Relaxed structures: Ni3In

In Ni3In, one In atom in 6 was replaced by Mo or Pt. All runs used one cell of 24 atoms, in which the atoms and the lattice relaxed.

Mo substituting for In in Ni3In (P63/mmc), 1 in 6, spin-polarized, relaxed in PBEsol:
{"group": "R32", "cell": {"a": 9.03, "c": 12.519}, "sites": [["In", "6c", 0, 0, 0.1652], ["In", "9d", 0, 0.3317, 0], ["Mo", "3b", 0, 0, 0.5], ["Ni", "9d", 0, 0.8199, 0], ["Ni", "9e", 0, 0.5124, 0.5], ["Ni", "18f", 0.0019, 0.8313, 0.3372], ["Ni", "18f", 0.0081, 0.5115, 0.1664]]}

Pt substituting for In in Ni3In (P63/mmc), 1 in 6, spin-polarized, relaxed in PBEsol:
{"group": "R32", "cell": {"a": 9.039, "c": 12.543}, "sites": [["In", "6c", 0, 0, 0.3387], ["In", "9e", 0, 0.3311, 0.5], ["Ni", "9d", 0, 0.5122, 0], ["Ni", "9e", 0, 0.8144, 0.5], ["Ni", "18f", 0.0027, 0.8333, 0.8337], ["Ni", "18f", 0.0074, 0.5125, 0.666], ["Pt", "3a", 0, 0, 0]]}
